Tetragonal Cs2PbZnBr6 from first principles

The starting structure is that of CsPbBr3 (I4/mcm), with 1/2 of the Pb replaced by Zn in one ordered arrangement.

Structure relaxed by PBE in the program VASP. Also run on that structure: the hybrid HSE06@PBE (GPAW) and LAK (VASP). Relaxed separately: the machine-learned potential PET-OMat-S+D3(BJ).

Computing times, on virtual CPUs of a shared server
Method | k-points | One run
PBE (VASP) | 4×4×4 | not given
LAK (VASP) | 4×4×4 | not given
HSE06@PBE (GPAW) | 3×3×3 | 3.7 min on 4 CPUs
PET-OMat-S+D3(BJ) | n/a | under 1 s on 1 CPU
One run is the wall time to compute the 10-atom cell from scratch, at fixed geometry with those k-points, plus any analysis of its bands, orbitals and charges, which differs between methods.

A machine-learned potential finds that this structure, once disturbed, distorts and gains at least 30 meV per atom. The HSE06@PBE k-mesh misses a band edge, which was reached by a step of 0.62 eV along the PBE bands. Spin-orbit coupling is left out of the properties listed below, though the crystal holds Pb. The formation energy's elemental references include the Br2 molecule.

Band gap (eV): PBE gives 1.81, HSE06@PBE gives 2.66, LAK gives 2.55
Formation energy (eV/atom): PBE gives −1.341, PET-OMat-S+D3(BJ) gives −1.511
Volume per atom (Å³): PBE gives 36.33, PET-OMat-S+D3(BJ) gives 34.80
Bulk modulus (GPa): PET-OMat-S+D3(BJ) gives 25
Harmonic-mean electron mass (m_e): PBE gives 0.289

In PBE the gap is indirect; the valence edge is mainly Br p; the conduction edge is mainly Zn s and Pb p.

At 0 K, PET-OMat-S+D3(BJ) finds a vibration that is very soft or unstable.

data_Cs2PbZnBr6
_symmetry_space_group_name_H-M 'I4/m'
_symmetry_Int_Tables_number 87
_cell_length_a 7.976
_cell_length_b 7.976
_cell_length_c 11.422
_cell_angle_alpha 90
_cell_angle_beta 90
_cell_angle_gamma 90
loop_
_atom_site_label
_atom_site_fract_x
_atom_site_fract_y
_atom_site_fract_z
Zn1 0 0 0
Br1 0 0 0.2357
Br2 0.2595 0.2078 0
Cs1 0 0.5 0.25
Pb1 0 0 0.5

Zn has 6 Br at 2.65 to 2.69 Å; Pb has 6 Br at 3.02 Å.